Relaxed structures: W4S5Se3

Biaxial strain was applied to W4S5Se3 in the (001) plane. Positive strain is tensile. Indices refer to the conventional cell of the ordered crystal (Pm). On the hexagonal axes of the simpler crystal in which S and Se aren't told apart, (001) is of the type {0001}. The atoms and the rest of the lattice relaxed, so that the only stress is the imposed one.

W4S5Se3 (Pm), +1% biaxial strain in the (001) plane, relaxed in r2SCAN+D3(BJ) (VASP):
{"group": "Pm", "cell": {"a": 5.623, "b": 3.249, "c": 12.666, "beta": 90.43}, "sites": [["S", "1a", 0.8333, 0, 0.6237], ["S", "1a", 0.8379, 0, 0.867], ["S", "1b", 0.3348, 0.5, 0.6265], ["S", "1b", 0.6628, 0.5, 0.13], ["S", "1b", 0.6662, 0.5, 0.3739], ["Se", "1a", 0.1604, 0, 0.12], ["Se", "1a", 0.1657, 0, 0.384], ["Se", "1b", 0.3389, 0.5, 0.8795], ["W", "1a", 0.1662, 0, 0.7458], ["W", "1a", 0.8242, 0, 0.252], ["W", "1b", 0.3369, 0.5, 0.2518], ["W", "1b", 0.6728, 0.5, 0.7458]]}

W4S5Se3 (Pm), +1% biaxial strain in the (001) plane, relaxed in PBE+D3(BJ) (GPAW):
{"group": "Pm", "cell": {"a": 5.591, "b": 3.231, "c": 12.387, "beta": 90.45}, "sites": [["S", "1a", 0.8333, 0, 0.6199], ["S", "1a", 0.8382, 0, 0.8711], ["S", "1b", 0.3351, 0.5, 0.6227], ["S", "1b", 0.6625, 0.5, 0.1258], ["S", "1b", 0.6661, 0.5, 0.3777], ["Se", "1a", 0.1597, 0, 0.1154], ["Se", "1a", 0.1655, 0, 0.3883], ["Se", "1b", 0.3396, 0.5, 0.8839], ["W", "1a", 0.1665, 0, 0.7458], ["W", "1a", 0.8241, 0, 0.2519], ["W", "1b", 0.3363, 0.5, 0.2516], ["W", "1b", 0.6731, 0.5, 0.7458]]}

W4S5Se3 (Pm), +2% biaxial strain in the (001) plane, relaxed in r2SCAN+D3(BJ) (VASP):
{"group": "Pm", "cell": {"a": 5.678, "b": 3.281, "c": 12.616, "beta": 90.42}, "sites": [["S", "1a", 0.8334, 0, 0.624], ["S", "1a", 0.838, 0, 0.8667], ["S", "1b", 0.335, 0.5, 0.627], ["S", "1b", 0.6627, 0.5, 0.1302], ["S", "1b", 0.6661, 0.5, 0.3737], ["Se", "1a", 0.1603, 0, 0.1205], ["Se", "1a", 0.1654, 0, 0.3835], ["Se", "1b", 0.339, 0.5, 0.8791], ["W", "1a", 0.166, 0, 0.7458], ["W", "1a", 0.8234, 0, 0.252], ["W", "1b", 0.3374, 0.5, 0.2518], ["W", "1b", 0.6732, 0.5, 0.7458]]}

W4S5Se3 (Pm), +2% biaxial strain in the (001) plane, relaxed in PBE+D3(BJ) (GPAW):
{"group": "Pm", "cell": {"a": 5.646, "b": 3.263, "c": 12.343, "beta": 90.45}, "sites": [["S", "1a", 0.8332, 0, 0.6203], ["S", "1a", 0.8382, 0, 0.8707], ["S", "1b", 0.3352, 0.5, 0.6232], ["S", "1b", 0.6626, 0.5, 0.1261], ["S", "1b", 0.6661, 0.5, 0.3774], ["Se", "1a", 0.1597, 0, 0.116], ["Se", "1a", 0.1654, 0, 0.3876], ["Se", "1b", 0.3395, 0.5, 0.8834], ["W", "1a", 0.1662, 0, 0.7458], ["W", "1a", 0.8235, 0, 0.2519], ["W", "1b", 0.3369, 0.5, 0.2516], ["W", "1b", 0.6733, 0.5, 0.7459]]}

W4S5Se3 (Pm), +3% biaxial strain in the (001) plane, relaxed in r2SCAN+D3(BJ) (VASP):
{"group": "Pm", "cell": {"a": 5.734, "b": 3.314, "c": 12.568, "beta": 90.43}, "sites": [["S", "1a", 0.8333, 0, 0.6243], ["S", "1a", 0.8379, 0, 0.8665], ["S", "1b", 0.335, 0.5, 0.6274], ["S", "1b", 0.6628, 0.5, 0.1304], ["S", "1b", 0.6662, 0.5, 0.3734], ["Se", "1a", 0.1604, 0, 0.1209], ["Se", "1a", 0.1654, 0, 0.3829], ["Se", "1b", 0.3388, 0.5, 0.8787], ["W", "1a", 0.1657, 0, 0.7459], ["W", "1a", 0.8229, 0, 0.252], ["W", "1b", 0.338, 0.5, 0.2518], ["W", "1b", 0.6734, 0.5, 0.7458]]}

W4S5Se3 (Pm), +3% biaxial strain in the (001) plane, relaxed in PBE+D3(BJ) (GPAW):
{"group": "Pm", "cell": {"a": 5.701, "b": 3.295, "c": 12.3, "beta": 90.45}, "sites": [["S", "1a", 0.8332, 0, 0.6206], ["S", "1a", 0.8381, 0, 0.8704], ["S", "1b", 0.3352, 0.5, 0.6238], ["S", "1b", 0.6628, 0.5, 0.1264], ["S", "1b", 0.6663, 0.5, 0.3771], ["Se", "1a", 0.1598, 0, 0.1166], ["Se", "1a", 0.1654, 0, 0.387], ["Se", "1b", 0.3394, 0.5, 0.883], ["W", "1a", 0.1659, 0, 0.7458], ["W", "1a", 0.823, 0, 0.2518], ["W", "1b", 0.3376, 0.5, 0.2516], ["W", "1b", 0.6735, 0.5, 0.7459]]}

W4S5Se3 (Pm), +3% biaxial strain in the (001) plane, other dimensions held, relaxed in r2SCAN+D3(BJ) (VASP):
{"group": "Pm", "cell": {"a": 5.734, "b": 3.314, "c": 12.716, "beta": 90.44}, "sites": [["S", "1a", 0.8344, 0, 0.6255], ["S", "1a", 0.8391, 0, 0.865], ["S", "1b", 0.3359, 0.5, 0.6286], ["S", "1b", 0.6616, 0.5, 0.1319], ["S", "1b", 0.6652, 0.5, 0.3721], ["Se", "1a", 0.1594, 0, 0.1224], ["Se", "1a", 0.1645, 0, 0.3817], ["Se", "1b", 0.3399, 0.5, 0.8773], ["W", "1a", 0.1668, 0, 0.7458], ["W", "1a", 0.822, 0, 0.2521], ["W", "1b", 0.3368, 0.5, 0.2519], ["W", "1b", 0.6744, 0.5, 0.7458]]}

W4S5Se3 (Pm), +3% biaxial strain in the (001) plane, other dimensions held, relaxed in PBE+D3(BJ) (GPAW):
{"group": "Pm", "cell": {"a": 5.701, "b": 3.295, "c": 12.432, "beta": 90.46}, "sites": [["S", "1a", 0.8334, 0, 0.6219], ["S", "1a", 0.8383, 0, 0.8691], ["S", "1b", 0.3352, 0.5, 0.6249], ["S", "1b", 0.6625, 0.5, 0.1277], ["S", "1b", 0.6661, 0.5, 0.3758], ["Se", "1a", 0.1597, 0, 0.1178], ["Se", "1a", 0.1652, 0, 0.3858], ["Se", "1b", 0.3396, 0.5, 0.8817], ["W", "1a", 0.1661, 0, 0.7459], ["W", "1a", 0.8229, 0, 0.2519], ["W", "1b", 0.3373, 0.5, 0.2516], ["W", "1b", 0.6736, 0.5, 0.7459]]}
